Monoclinic SnGe3AsS2Cl from first principles

This crystal was built from Sn4AsS2Cl (Pm; itself made from Ge2SSe by substitution) by replacing 75% of the Sn by Ge in an ordered pattern.

Quantum ESPRESSO relaxed the cell in rev-vdW-DF2, with GBRV 1.5 ultrasoft PBE pseudopotentials, cutoffs of 60 Ry for the orbitals and 480 Ry for the density, and Gaussian smearing of 0.1 eV. That geometry also served for the hybrid HSE06 (VASP). A copy was also relaxed with LDA (VASP).

Computing times, on virtual CPUs of a shared server
Method | k-points | One run
rev-vdW-DF2 (Quantum ESPRESSO) | 8×9×3 | 4.5 min on 16 CPUs
LDA (VASP) | 8×9×3 | not given
HSE06 (VASP) | 5×5×2 | not given
One run is the wall time to compute the 8-atom cell from scratch, at fixed geometry with those k-points, plus any analysis of its bands, orbitals and charges, which differs between methods.

The HSE06 k-mesh misses a band edge, which was reached by a step of 0.24 eV along the rev-vdW-DF2 bands. The formation energy's elemental references include the S8 molecule.

{"space_group": "Pm (No. 6)", "abc_angstrom": [4.713, 3.887, 10.303], "angles": [90, 90.89, 90], "sites": [["S", "1a", 0.2626, 0, 0.1437], ["S", "1a", 0.7552, 0, 0.6627], ["Cl", "1b", 0.1938, 0.5, 0.8562], ["As", "1b", 0.7504, 0.5, 0.3593], ["Sn", "1a", 0.1354, 0, 0.3919], ["Ge", "1a", 0.8485, 0, 0.8896], ["Ge", "1b", 0.4642, 0.5, 0.5737], ["Ge", "1b", 0.5899, 0.5, 0.1229]]}

Sn has 2 As at 2.68, 2 Ge at 3.10 and 1 S at 2.63 Å.

Property | rev-vdW-DF2 | HSE06 | LDA
Band gap (eV) | 0.48 | 0.84 | 0.54
Formation energy (eV/atom) | −0.306 | n/a | −0.296
Volume per atom (Å³) | 23.59 | n/a | 21.72
Harmonic-mean hole mass (m_e) | n/a | n/a | 0.68

In rev-vdW-DF2 the gap is indirect.